Relaxed structures: TiS2

In TiS2, one Ti atom in 9 was replaced by Mg or Cu. All runs used one cell of 27 atoms, in which the atoms and the lattice relaxed.

TiS2 (P-3m1), relaxed in rVV10:
{"group": "P-3m1", "cell": {"a": 3.44, "c": 5.724}, "sites": [["S", "2d", "1/3", "2/3", 0.7513], ["Ti", "1a", 0, 0, 0]]}

Mg substituting for Ti in TiS2 (P-3m1), 1 in 9, relaxed in rVV10:
{"group": "R-3m", "cell": {"a": 10.399, "c": 16.913}, "sites": [["Mg", "3a", 0, 0, 0], ["S", "18h", 0.0996, 0.5498, 0.7516], ["S", "18h", 0.1106, 0.2212, 0.4159], ["S", "18h", 0.1111, 0.2221, 0.7509], ["Ti", "6c", 0, 0, 0.3339], ["Ti", "18f", 0, 0.3298, 0]]}

Mg substituting for Ti in TiS2 (P-3m1), 1 in 9, relaxed in r2SCAN+D3(BJ):
{"group": "R-3m", "cell": {"a": 10.273, "c": 16.797}, "sites": [["Mg", "3a", 0, 0, 0], ["S", "18h", 0.0996, 0.5498, 0.7512], ["S", "18h", 0.1105, 0.2211, 0.4154], ["S", "18h", 0.1111, 0.5555, 0.4172], ["Ti", "6c", 0, 0, 0.3335], ["Ti", "18f", 0, 0.3299, 0]]}

Cu substituting for Ti in TiS2 (P-3m1), 1 in 9, spin-polarized, relaxed in rVV10:
{"group": "R-3m", "cell": {"a": 10.33, "c": 16.949}, "sites": [["Cu", "3a", 0, 0, 0], ["S", "18h", 0.1096, 0.5548, 0.7494], ["S", "18h", 0.1108, 0.2217, 0.7504], ["S", "18h", 0.1109, 0.2217, 0.4176], ["Ti", "6c", 0, 0, 0.3339], ["Ti", "18f", 0, 0.3321, 0]]}

Cu substituting for Ti in TiS2 (P-3m1), 1 in 9, spin-polarized, relaxed in r2SCAN+D3(BJ):
{"group": "R-3m", "cell": {"a": 10.203, "c": 16.845}, "sites": [["Cu", "3a", 0, 0, 0], ["S", "18h", 0.1109, 0.2217, 0.0821], ["S", "18h", 0.1109, 0.2218, 0.7499], ["S", "18h", 0.1111, 0.2221, 0.417], ["Ti", "6c", 0, 0, 0.3342], ["Ti", "18f", 0, 0.3316, 0]]}
